Relaxed structures: ZrCuGaGe

In ZrCuGaGe, one Cu atom in 8 was replaced by Li or Zn. All runs used one cell of 32 atoms, in which the atoms and the lattice relaxed.

ZrCuGaGe (P4/nmm), relaxed in SOGGA (VASP):
{"group": "P4/nmm", "origin": 2, "cell": {"a": 3.805, "c": 8.829}, "sites": [["Cu", "2a", 0.25, 0.75, 0], ["Ga", "2b", 0.25, 0.75, 0.5], ["Ge", "2c", 0.25, 0.25, 0.8117], ["Zr", "2c", 0.25, 0.25, 0.246]]}

ZrCuGaGe (P4/nmm), relaxed in HSE06 (our DFT code):
{"group": "P4/nmm", "origin": 2, "cell": {"a": 3.838, "c": 9.014}, "sites": [["Cu", "2a", 0.25, 0.75, 0], ["Ga", "2b", 0.25, 0.75, 0.5], ["Ge", "2c", 0.25, 0.25, 0.8118], ["Zr", "2c", 0.25, 0.25, 0.2465]]}

Li substituting for Cu in ZrCuGaGe (P4/nmm), 1 in 8, relaxed in r2SCAN (our DFT code):
{"group": "I-4m2", "cell": {"a": 7.658, "c": 18.081}, "sites": [["Cu", "2b", 0, 0, 0.5], ["Cu", "4f", 0, 0.5, 0.5009], ["Cu", "8g", 0.2496, 0.2496, 0.5], ["Ga", "2c", 0, 0.5, 0.25], ["Ga", "2d", 0, 0.5, 0.75], ["Ga", "4e", 0, 0, 0.2508], ["Ga", "8h", 0.2497, 0.2503, 0.25], ["Ge", "8i", 0, 0.2496, 0.5919], ["Ge", "8i", 0, 0.2501, 0.0922], ["Li", "2a", 0, 0, 0], ["Zr", "8i", 0, 0.2506, 0.3773], ["Zr", "8i", 0, 0.2508, 0.8751]]}

Li substituting for Cu in ZrCuGaGe (P4/nmm), 1 in 8, relaxed in PBEsol (our DFT code):
{"group": "I-4m2", "cell": {"a": 7.621, "c": 17.807}, "sites": [["Cu", "2b", 0, 0, 0.5], ["Cu", "4f", 0, 0.5, 0.5009], ["Cu", "8g", 0.2498, 0.2498, 0.5], ["Ga", "2c", 0, 0.5, 0.25], ["Ga", "2d", 0, 0.5, 0.75], ["Ga", "4e", 0, 0, 0.2508], ["Ga", "8h", 0.2497, 0.2503, 0.25], ["Ge", "8i", 0, 0.2496, 0.5938], ["Ge", "8i", 0, 0.2497, 0.094], ["Li", "2a", 0, 0, 0], ["Zr", "8i", 0, 0.2508, 0.3777], ["Zr", "8i", 0, 0.251, 0.8755]]}

Li substituting for Cu in ZrCuGaGe (P4/nmm), 1 in 8, relaxed in SOGGA (VASP):
{"group": "I-4m2", "cell": {"a": 7.606, "c": 17.707}, "sites": [["Cu", "2b", 0, 0, 0.5], ["Cu", "4f", 0, 0.5, 0.5007], ["Cu", "8g", 0.2497, 0.2497, 0.5], ["Ga", "2c", 0, 0.5, 0.25], ["Ga", "2d", 0, 0.5, 0.75], ["Ga", "4e", 0, 0, 0.2508], ["Ga", "8h", 0.2497, 0.2503, 0.25], ["Ge", "8i", 0, 0.2496, 0.5943], ["Ge", "8i", 0, 0.2496, 0.0947], ["Li", "2a", 0, 0, 0], ["Zr", "8i", 0, 0.2507, 0.3777], ["Zr", "8i", 0, 0.2511, 0.8756]]}

Li substituting for Cu in ZrCuGaGe (P4/nmm), 1 in 8, relaxed in HSE06 (our DFT code):
{"group": "I-4m2", "cell": {"a": 7.671, "c": 18.086}, "sites": [["Cu", "2b", 0, 0, 0.5], ["Cu", "4f", 0, 0.5, 0.5008], ["Cu", "8g", 0.2493, 0.2493, 0], ["Ga", "2c", 0, 0.5, 0.25], ["Ga", "2d", 0, 0.5, 0.75], ["Ga", "4e", 0, 0, 0.2508], ["Ga", "8h", 0.2498, 0.2502, 0.25], ["Ge", "8i", 0, 0.2498, 0.0949], ["Ge", "8i", 0, 0.2498, 0.5941], ["Li", "2a", 0, 0, 0], ["Zr", "8i", 0, 0.2502, 0.3777], ["Zr", "8i", 0, 0.2512, 0.875]]}

Zn substituting for Cu in ZrCuGaGe (P4/nmm), 1 in 8, relaxed in r2SCAN (our DFT code):
{"group": "I-4m2", "cell": {"a": 7.649, "c": 18.161}, "sites": [["Cu", "2b", 0, 0, 0.5], ["Cu", "4f", 0, 0.5, 0.0013], ["Cu", "8g", 0.2479, 0.2479, 0], ["Ga", "2c", 0, 0.5, 0.25], ["Ga", "2d", 0, 0.5, 0.75], ["Ga", "4e", 0, 0, 0.2509], ["Ga", "8h", 0.2498, 0.2502, 0.25], ["Ge", "8i", 0, 0.2512, 0.5898], ["Ge", "8i", 0, 0.252, 0.0957], ["Zn", "2a", 0, 0, 0], ["Zr", "8i", 0, 0.2476, 0.3764], ["Zr", "8i", 0, 0.2516, 0.8746]]}

Zn substituting for Cu in ZrCuGaGe (P4/nmm), 1 in 8, relaxed in PBEsol (our DFT code):
{"group": "I-4m2", "cell": {"a": 7.614, "c": 17.897}, "sites": [["Cu", "2b", 0, 0, 0.5], ["Cu", "4f", 0, 0.5, 0.0012], ["Cu", "8g", 0.2481, 0.2481, 0], ["Ga", "2c", 0, 0.5, 0.25], ["Ga", "2d", 0, 0.5, 0.75], ["Ga", "4e", 0, 0, 0.2509], ["Ga", "8h", 0.2499, 0.2501, 0.25], ["Ge", "8i", 0, 0.2513, 0.5918], ["Ge", "8i", 0, 0.2521, 0.0976], ["Zn", "2a", 0, 0, 0], ["Zr", "8i", 0, 0.2478, 0.3768], ["Zr", "8i", 0, 0.2514, 0.8749]]}

Zn substituting for Cu in ZrCuGaGe (P4/nmm), 1 in 8, relaxed in SOGGA (VASP):
{"group": "I-4m2", "cell": {"a": 7.598, "c": 17.793}, "sites": [["Cu", "2b", 0, 0, 0.5], ["Cu", "4f", 0, 0.5, 0.0012], ["Cu", "8g", 0.2483, 0.2483, 0], ["Ga", "2c", 0, 0.5, 0.25], ["Ga", "2d", 0, 0.5, 0.75], ["Ga", "4e", 0, 0, 0.2508], ["Ga", "8h", 0.25, 0.25, 0.75], ["Ge", "8i", 0, 0.2512, 0.5925], ["Ge", "8i", 0, 0.2521, 0.0983], ["Zn", "2a", 0, 0, 0], ["Zr", "8i", 0, 0.2479, 0.3768], ["Zr", "8i", 0, 0.2513, 0.875]]}

Zn substituting for Cu in ZrCuGaGe (P4/nmm), 1 in 8, relaxed in HSE06 (our DFT code):
{"group": "I-4m2", "cell": {"a": 7.663, "c": 18.181}, "sites": [["Cu", "2b", 0, 0, 0.5], ["Cu", "4f", 0, 0.5, 0.0014], ["Cu", "8g", 0.2478, 0.2478, 0], ["Ga", "2c", 0, 0.5, 0.25], ["Ga", "2d", 0, 0.5, 0.75], ["Ga", "4e", 0, 0, 0.2511], ["Ga", "8h", 0.2498, 0.2502, 0.25], ["Ge", "8i", 0, 0.2512, 0.5922], ["Ge", "8i", 0, 0.2517, 0.0981], ["Zn", "2a", 0, 0, 0], ["Zr", "8i", 0, 0.2475, 0.3766], ["Zr", "8i", 0, 0.252, 0.8746]]}
